Magnetic moments of ScZrMn12P7 (Pm)

The starting structure is that of Sc2Ni12P7 (P-6), with Ni replaced by Mn, and the Sc on one of its sites replaced by Zr.

VASP relaxed the atoms and the lattice in PBE, with PBE PAW potentials (P, Sc_sv, Mn_pv, Zr_sv), a 520 eV cutoff, Gaussian smearing of 0.1 eV and 3×3×8 k-points along the computed cell's own vectors. The spins are collinear and spin–orbit coupling is left out, so no moment has an orbital part. An atom's moment is the part within a sphere round it, so the atoms' moments needn't add up to the cell's. In a test, such moments on V to Ni lay typically 0.2 to 0.4 μB from measured ordered moments. In a test, a search of spin orders like the one below ended with antiparallel spins for three in four known antiferromagnets, and with parallel ones for seven in eight ferromagnets.

Computing times, on virtual CPUs of a shared server
Method | k-points | Work | Runs | Total CPU time
PBE (VASP) | 3×3×8 | 1 cell of 21 atoms, relaxed | 11 | 16 h
A total includes any relaxation, mostly from another method's geometry, and further runs for band edges, spin states, other properties or references, whose cells and meshes can differ.

The relaxed crystal lies within 0.1 Å of the higher symmetry P-6. In a test of crystals so near a higher symmetry, about one in twenty had stopped over 1 meV per atom short of its minimum. The PBE formation energy is against the pure elements, each relaxed by the same method, and has no fitted corrections. In a test on known compounds, such values lay typically 0.05 eV per atom from measured enthalpies, and over 0.18 in one case of ten. It doesn't show whether the crystal is stable against other compounds.

The crystal is monoclinic, Pm (No. 6), with a = 9.159 Å, b = 3.550 Å, c = 9.166 Å, β = 119.7°. These and the sites are of the conventional cell, and the computed one has 21 atoms.

Element | Site | Position | Spin moment in PBE (μB)
P | 1a | 0.0002, 0, 0.9994 | −0.01
P | 1a | 0.8731, 0, 0.2894 | 0.00
P | 1b | 0.1300, 1/2, 0.7177 | −0.01
P | 1b | 0.5850, 1/2, 0.8663 | 0.04
P | 1b | 0.2855, 1/2, 0.4160 | −0.07
P | 1a | 0.4180, 0, 0.1276 | 0.01
P | 1a | 0.7087, 0, 0.5831 | −0.06
Sc | 1b | 0.6675, 1/2, 0.3346 | −0.04
Mn | 1b | 0.0461, 1/2, 0.4370 | 1.75
Mn | 1b | 0.5635, 1/2, 0.6079 | 1.38
Mn | 1b | 0.8735, 1/2, 0.0991 | −2.52
Mn | 1b | 0.8940, 1/2, 0.7676 | 2.38
Mn | 1b | 0.2262, 1/2, 0.1292 | 2.50
Mn | 1a | 0.1612, 0, 0.8834 | −1.00
Mn | 1a | 0.7233, 0, 0.8419 | −0.24
Mn | 1a | 0.1189, 0, 0.2791 | 0.72
Mn | 1a | 0.4278, 0, 0.3792 | 1.53
Mn | 1a | 0.9510, 0, 0.5723 | 1.59
Mn | 1a | 0.6232, 0, 0.0475 | −1.66
Mn | 1b | 0.3916, 1/2, 0.9547 | −1.68
Zr | 1a | 0.3317, 0, 0.6669 | −0.03

Property | Method and value
Net spin moment of the 21-atom cell | PBE gives 4.62 μB
Formation energy | PBE gives −0.731 eV/atom
Volume | PBE gives 12.34 Å³ per atom

In PBE the state given has antiparallel spins that don't cancel, and no gap or one of under 0.1 eV. Its spins started with sizes of 4 μB on some of the Mn. The crystal was first relaxed from a start with parallel spins, and two other patterns of signs were then tried at that geometry. The lower lay 16 meV per atom of Mn below the first state, so it was relaxed in its turn and is the one given. The first had antiparallel spins that don't cancel, with a net moment of 15.72 μB for this cell. An order that wasn't tried may lie lower. The relaxation kept the symmetry of the atoms and their starting spins. Any distortions of under 0.02 Å were then averaged out. The crystal started in the space group P-6 and ended in Pm. That change may belong to this one state at 0 K, and need not be seen in a sample.